Relaxed structures: BaSrSe2O6

In BaSrSe2O6, every Se atom was replaced by S or Te. Each began in the structure of BaSrSe2O6, and the atoms and the lattice relaxed within its symmetry.

BaSrSe2O6 (R-3), relaxed in r2SCAN+D4 (our DFT code):
{"group": "R-3", "cell": {"a": 5.856, "c": 17.911}, "sites": [["Ba", "3a", 0, 0, 0], ["O", "18f", 0.034, 0.7545, 0.2477], ["Se", "6c", 0, 0, 0.2082], ["Sr", "3b", 0, 0, 0.5]]}

BaSrSe2O6 (R-3), relaxed in rMS-RPBEl (VASP):
{"group": "R-3", "cell": {"a": 5.907, "c": 19.22}, "sites": [["Ba", "3a", 0, 0, 0], ["O", "18f", 0.0321, 0.7504, 0.2476], ["Se", "6c", 0, 0, 0.211], ["Sr", "3b", 0, 0, 0.5]]}

BaSrSe2O6 (R-3), relaxed in HISS (our DFT code):
{"group": "R-3", "cell": {"a": 5.866, "c": 17.907}, "sites": [["Ba", "3a", 0, 0, 0], ["O", "18f", 0.0304, 0.7563, 0.2458], ["Se", "6c", 0, 0, 0.2071], ["Sr", "3b", 0, 0, 0.5]]}

BaSrSe2O6 (R-3), relaxed in LDA (SIESTA):
{"group": "R-3", "cell": {"a": 5.849, "c": 16.913}, "sites": [["Ba", "3a", 0, 0, 0], ["O", "18f", 0.0185, 0.7375, 0.2453], ["Se", "6c", 0, 0, 0.2003], ["Sr", "3b", 0, 0, 0.5]]}

BaSrS2O6 (R-3), unstable to distortion according to a learned potential, relaxed in PBEsol (our DFT code):
{"group": "R-3", "cell": {"a": 5.473, "c": 19.375}, "sites": [["Ba", "3a", 0, 0, 0], ["O", "18f", 0.0516, 0.6109, 0.9193], ["S", "6c", 0, 0, 0.221], ["Sr", "3b", 0, 0, 0.5]]}

BaSrS2O6 (R-3), unstable to distortion according to a learned potential, relaxed in r2SCAN+D4 (our DFT code):
{"group": "R-3", "cell": {"a": 5.462, "c": 19.474}, "sites": [["Ba", "3a", 0, 0, 0], ["O", "18f", 0.0495, 0.6001, 0.9203], ["S", "6c", 0, 0, 0.2225], ["Sr", "3b", 0, 0, 0.5]]}

BaSrS2O6 (R-3), unstable to distortion according to a learned potential, relaxed in rMS-RPBEl (VASP):
{"group": "R-3", "cell": {"a": 5.557, "c": 20.396}, "sites": [["Ba", "3a", 0, 0, 0], ["O", "18f", 0.0528, 0.7752, 0.2518], ["S", "6c", 0, 0, 0.2222], ["Sr", "3b", 0, 0, 0.5]]}

BaSrS2O6 (R-3), unstable to distortion according to a learned potential, relaxed in HISS (our DFT code):
{"group": "R-3", "cell": {"a": 5.481, "c": 19.501}, "sites": [["Ba", "3a", 0, 0, 0], ["O", "18f", 0.0559, 0.4465, 0.9185], ["S", "6c", 0, 0, 0.2215], ["Sr", "3b", 0, 0, 0.5]]}

BaSrS2O6 (R-3), unstable to distortion according to a learned potential, relaxed in HSE06 (our DFT code):
{"group": "R-3", "cell": {"a": 5.492, "c": 19.74}, "sites": [["Ba", "3a", 0, 0, 0], ["O", "18f", 0.0545, 0.6098, 0.9187], ["S", "6c", 0, 0, 0.2218], ["Sr", "3b", 0, 0, 0.5]]}

BaSrS2O6 (R-3), unstable to distortion according to a learned potential, relaxed in LDA (SIESTA):
{"group": "R-3", "cell": {"a": 5.343, "c": 19.005}, "sites": [["Ba", "3a", 0, 0, 0], ["O", "18f", 0.0377, 0.5852, 0.9237], ["S", "6c", 0, 0, 0.2241], ["Sr", "3b", 0, 0, 0.5]]}

BaSrTe2O6 (R-3), relaxed in PBEsol (our DFT code):
{"group": "R-3", "cell": {"a": 6.064, "c": 17.945}, "sites": [["Ba", "3a", 0, 0, 0], ["O", "18f", 0.0183, 0.7281, 0.2442], ["Sr", "3b", 0, 0, 0.5], ["Te", "6c", 0, 0, 0.1986]]}

BaSrTe2O6 (R-3), relaxed in r2SCAN+D4 (our DFT code):
{"group": "R-3", "cell": {"a": 6.082, "c": 18.002}, "sites": [["Ba", "3a", 0, 0, 0], ["O", "18f", 0.0276, 0.2914, 0.2466], ["Sr", "3b", 0, 0, 0.5], ["Te", "6c", 0, 0, 0.2021]]}

BaSrTe2O6 (R-3), relaxed in rMS-RPBEl (VASP):
{"group": "R-3", "cell": {"a": 6.172, "c": 18.772}, "sites": [["Ba", "3a", 0, 0, 0], ["O", "18f", 0.0243, 0.7347, 0.2452], ["Sr", "3b", 0, 0, 0.5], ["Te", "6c", 0, 0, 0.2022]]}

BaSrTe2O6 (R-3), relaxed in HISS (our DFT code):
{"group": "R-3", "cell": {"a": 6.104, "c": 17.98}, "sites": [["Ba", "3a", 0, 0, 0], ["O", "18f", 0.0244, 0.2855, 0.2439], ["Sr", "3b", 0, 0, 0.5], ["Te", "6c", 0, 0, 0.2001]]}

BaSrTe2O6 (R-3), relaxed in HSE06 (our DFT code):
{"group": "R-3", "cell": {"a": 6.109, "c": 18.173}, "sites": [["Ba", "3a", 0, 0, 0], ["O", "18f", 0.0244, 0.2878, 0.2446], ["Sr", "3b", 0, 0, 0.5], ["Te", "6c", 0, 0, 0.201]]}

BaSrS2O6 (R-3), held on the lattice of BaSrSe2O6, relaxed in r2SCAN (our DFT code):
{"group": "R-3", "cell": {"a": 5.862, "c": 18.125}, "sites": [["Ba", "3a", 0, 0, 0], ["O", "18f", 0.0523, 0.7891, 0.2483], ["S", "6c", 0, 0, 0.2148], ["Sr", "3b", 0, 0, 0.5]]}

BaSrS2O6 (R-3), held on the lattice of BaSrSe2O6, relaxed in PBEsol (our DFT code):
{"group": "R-3", "cell": {"a": 5.847, "c": 17.836}, "sites": [["Ba", "3a", 0, 0, 0], ["O", "18f", 0.0443, 0.2625, 0.2478], ["S", "6c", 0, 0, 0.2135], ["Sr", "3b", 0, 0, 0.5]]}

BaSrS2O6 (R-3), held on the lattice of BaSrSe2O6, relaxed in r2SCAN+D4 (our DFT code):
{"group": "R-3", "cell": {"a": 5.856, "c": 17.912}, "sites": [["Ba", "3a", 0, 0, 0], ["O", "18f", 0.0525, 0.2633, 0.2483], ["S", "6c", 0, 0, 0.2144], ["Sr", "3b", 0, 0, 0.5]]}

BaSrS2O6 (R-3), held on the lattice of BaSrSe2O6, relaxed in rMS-RPBEl (VASP):
{"group": "R-3", "cell": {"a": 5.908, "c": 19.217}, "sites": [["Ba", "3a", 0, 0, 0], ["O", "18f", 0.0493, 0.2624, 0.2485], ["S", "6c", 0, 0, 0.217], ["Sr", "3b", 0, 0, 0.5]]}

BaSrS2O6 (R-3), held on the lattice of BaSrSe2O6, relaxed in HISS (our DFT code):
{"group": "R-3", "cell": {"a": 5.866, "c": 17.907}, "sites": [["Ba", "3a", 0, 0, 0], ["O", "18f", 0.0476, 0.7891, 0.2468], ["S", "6c", 0, 0, 0.2137], ["Sr", "3b", 0, 0, 0.5]]}

BaSrS2O6 (R-3), held on the lattice of BaSrSe2O6, relaxed in HSE06 (our DFT code):
{"group": "R-3", "cell": {"a": 5.859, "c": 18.306}, "sites": [["Ba", "3a", 0, 0, 0], ["O", "18f", 0.0493, 0.2614, 0.2478], ["S", "6c", 0, 0, 0.2151], ["Sr", "3b", 0, 0, 0.5]]}
